Computed properties of Ta2Re2Se5Te3 (P3m1)

Ta2Re2Se5Te3 was modelled from W2Re2Se5Te3 (P3m1; itself made from WSe2 by substitution) by replacing W by Pt, then replacing Pt by Ta.

Method
Structure relaxed by rev-vdW-DF2 in the program VASP.

Computing times, on virtual CPUs of a shared Intel Xeon server
Method | k-points | One run
rev-vdW-DF2 (VASP) | 10×10×1 | 11 min on 16 CPUs
One run is the wall time to compute the 12-atom cell from scratch, at fixed geometry with those k-points, plus any analysis of its bands, orbitals and charges, which differs between methods.

A machine-learned potential finds that this structure, once disturbed, distorts and gains at least 42 meV per atom. The density of states is a broadened average over interpolated bands, and can be 20% or more from the value at the Fermi level itself. The spins were started parallel, and another order may lie lower.

Structure
data_Ta2Re2Se5Te3
_symmetry_space_group_name_H-M 'P3m1'
_symmetry_Int_Tables_number 156
_cell_length_a 3.499
_cell_length_b 3.499
_cell_length_c 25.982
_cell_angle_alpha 90
_cell_angle_beta 90
_cell_angle_gamma 120
loop_
_atom_site_label
_atom_site_fract_x
_atom_site_fract_y
_atom_site_fract_z
Se1 0 0 0.4392
Se2 0 0 0.3115
Se3 0 0 0.9346
Se4 0 0 0.8159
Se5 0.3333 0.6667 0.5571
Te1 0.3333 0.6667 0.1948
Te2 0.3333 0.6667 0.057
Te3 0.3333 0.6667 0.6937
Ta1 0.3333 0.6667 0.3755
Ta2 0 0 0.6194
Re1 0 0 0.1257
Re2 0.3333 0.6667 0.8755

Properties
Method | Formation energy (eV/atom) | Spin moment per atom (μB) | Volume per atom (Å³) | Density of states within 0.4 eV of E_F (states/eV per atom)
rev-vdW-DF2 | −0.303 | 0.03 | 22.96 | 0.75

It has no band gap in rev-vdW-DF2, and the states at the Fermi level are mainly Re d and Ta d. The hybrid HSE06 in the program VASP has no result, as it failed a test of convergence.